Crystal record: LaLiIn5 (P4/mmm)

This crystal was derived from LaAgIn5 (P4/mmm) by replacing Ag by Li.

r2SCAN: meta-GGA DFT, gave the structure
HSE06: hybrid DFT, relaxed for itself
PBEsol: plane-wave DFT, relaxed for itself
SevenNet-0: machine-learned potential, relaxed for itself

Computing times, on virtual CPUs of a shared AMD EPYC server
Method | k-points | One run
r2SCAN | 7×7×5 | 38 s on 1 CPU
PBEsol | 7×7×5 | 16 s on 1 CPU
r2SCAN+SOC | 7×7×5 | 58 s on 1 CPU
HSE06 | 6×6×4 | 87 s on 4 CPUs
SevenNet-0 | n/a | under 1 s on 1 CPU
One run is the wall time to compute the 7-atom cell from scratch, at fixed geometry with those k-points, plus any analysis of its bands, orbitals and charges, which differs between methods.

HSE06 tends to make a metal's bands too wide and its moments too large, so a GGA is often nearer to measurement. The density of states is a broadened average over interpolated bands, and can be 20% or more from the value at the Fermi level itself.

The crystal is tetragonal (P4/mmm). Its primitive cell in JSON:
{"lattice_angstrom": [[-4.8255, 0.0, 0.0], [0.0, -4.8255, 0.0], [0.0, 0.0, 7.6554]], "species": ["Li", "In", "In", "In", "In", "In", "La"], "fractional": [[0.0, 0.0, 0.5], [0.5, 0.5, 0.0], [0.0, 0.5, 0.3028], [0.0, 0.5, 0.6972], [0.5, 0.0, 0.3028], [0.5, 0.0, 0.6972], [0.0, 0.0, 0.0]]}

Property | r2SCAN | HSE06 | PBEsol | SevenNet-0
Formation energy (eV/atom) | −0.414 | −0.405 | −0.354 | −0.373
Volume per atom (Å³) | 25.47 | 25.42 | 24.49 | 25.60
Bulk modulus (GPa) | 46 | 46 | 49 | 42
Density of states at E_F (states/eV per atom) | 0.39 | 0.27 | 0.42 | n/a
Shear modulus (GPa) | 27 | n/a | 29 | 17
Debye temperature from elasticity (K) | 224 | n/a | 230 | 182
Highest phonon at Γ (cm⁻¹) | n/a | 348 | 361 | 339

It has no band gap in r2SCAN, and the states at the Fermi level are mainly In p. It has none in HSE06 either.

At 0 K, PBEsol finds no imaginary vibration at the zone centre.